Hg4Tl8TeSeO2 (C2/m)

This crystal was derived from Hg2Tl4SeS (P2/m) by replacing S by O, then replacing 50% of the Se by Te in an ordered pattern.

How was it computed?
PBEsol: plane-wave DFT (VASP), gave the structure
r2SCAN: meta-GGA DFT (VASP), relaxed for itself
MS0: meta-GGA DFT (VASP), relaxed for itself

Computing times, on virtual CPUs of a shared AMD EPYC server
Method | k-points | One run
PBEsol (VASP) | 4×4×4 | 3.7 min on 8 CPUs
r2SCAN (VASP) | 4×4×4 | 4.8 min on 16 CPUs
MS0 (VASP) | 4×4×4 | 3.9 min on 16 CPUs
HSE06 (VASP) | 2×2×2 | 9.8 min on 16 CPUs
One run is the wall time to compute the 16-atom cell from scratch, at fixed geometry with those k-points, plus any analysis of its bands, orbitals and charges, which differs between methods.

A machine-learned potential finds that this structure, once disturbed, distorts and gains at least 14 meV per atom. MS0 is the first meta-GGA “made simple”.

Where are the atoms?
The crystal is monoclinic (C2/m). Its primitive cell in POSCAR format:
Hg4Tl8TeSeO2
1.0
0 -8.0117 0
7.3487 -4.0058 0.1394
-2.3809 4.0058 7.5095
O Te Se Hg Tl
2 1 1 4 8
Direct
0 0.5 0.5
0.5 0.5 0.5
0 0 0.5
0.5 0 0.5
0 0 0
0.5 0 0
0.5 0.5 0
0 0.5 0
0.2132 0.2923 0.7015
0.696 0.2923 0.7015
0.7868 0.7077 0.2985
0.304 0.7077 0.2985
0.7458 0.3172 0.3088
0.2519 0.306 0.3098
0.7481 0.694 0.6902
0.2542 0.6828 0.6912

What does the calculation predict?
Property | PBEsol | r2SCAN | MS0
Formation energy (eV/atom) | −0.232 | n/a | −0.254
Volume per atom (Å³) | 27.80 | 30.90 | 28.77

It has no band gap in PBEsol. The hybrid M08-HX in the program VASP has no result, as it ends with partly filled bands, in which exact exchange at long range can trap a run. The machine-learned potential SevenNet-0 has no result, as it relaxes the crystal to another structure.